Crystal record: Mn6FeCo5 (Immm)

The starting structure is a calculated one from the Alexandria database (agm006115108).

PBEsol: plane-wave DFT (VASP), gave the structure
MACE-MPA-0: machine-learned potential, relaxed for itself
r2SCAN: meta-GGA DFT (VASP), at the PBEsol geometry
TASK: meta-GGA DFT (VASP), at the PBEsol geometry

Computing times, on virtual CPUs of a shared Intel Xeon server
Method | k-points | One run
PBEsol (VASP) | 8×8×8 | not given
r2SCAN (VASP) | 8×8×8 | not given
TASK (VASP) | 8×8×8 | not given
MACE-MPA-0 | n/a | under 1 s on 1 CPU
PBEsol+DMFT (w2dynamics) | 10×10×10 | 21 min on 16 CPUs
One run is the wall time to compute the 12-atom cell from scratch, at fixed geometry with those k-points, plus any analysis of its bands, orbitals and charges, which differs between methods. DMFT's k-points and times are for primitive cells, which can have fewer atoms, and one run covers its bands and all the iterations of its loop.

The formation energy's elemental references include antiferromagnetic fcc Mn. TASK is a meta-GGA for band gaps, whose exchange depends strongly on the kinetic energy density, with LDA correlation. The density of states is a broadened average over interpolated bands, and can be 20% or more from the value at the Fermi level itself. The spins were started parallel, and another order may lie lower.

The crystal is orthorhombic (Immm). Its primitive cell in POSCAR format:
Mn6FeCo5
1.0
-3.9631 0 0
0 5.6021 0
1.9816 -2.801 -5.9474
Mn Fe Co
6 1 5
Direct
0 0.248 0
0 0.752 0
0.666 0.9168 0.332
0.334 0.0832 0.668
0.666 0.4152 0.332
0.334 0.5848 0.668
0.5 0 0
0.5 0.5 0
0.833 0.833 0.6659
0.167 0.167 0.3341
0.1666 0.6666 0.3332
0.8334 0.3334 0.6668

At 0 K, MACE-MPA-0 finds no imaginary vibration in a supercell of 48 atoms. In PBEsol it is unstable against its elements.

Formation energy (eV/atom): PBEsol gives 0.034, MACE-MPA-0 gives −0.036
Spin moment per atom (μB): PBEsol gives 1.91, r2SCAN gives 1.94, TASK gives 2.60
Volume per atom (Å³): PBEsol gives 11.00, MACE-MPA-0 gives 11.82
Bulk modulus (GPa): MACE-MPA-0 gives 169
Density of states within 0.4 eV of E_F (states/eV per atom): PBEsol gives 0.96, r2SCAN gives 0.65, TASK gives 1.06

It has no band gap in PBEsol, and the states at the Fermi level are mainly Mn d and Co d. Dynamical mean-field theory (PBEsol+DMFT in w2dynamics; U = 7.3 eV and J = 0.88 eV on Co d; U = 6.6 eV and J = 0.82 eV on Fe d; U = 6 eV and J = 0.76 eV on Mn d) describes the paramagnet at 600 K. Such results depend on U and J. The paramagnet is a bad metal, in which d electrons of Mn scatter too strongly to form quasiparticles, so it has no mass enhancement. It has unscreened d moments of up to 3.0 μB.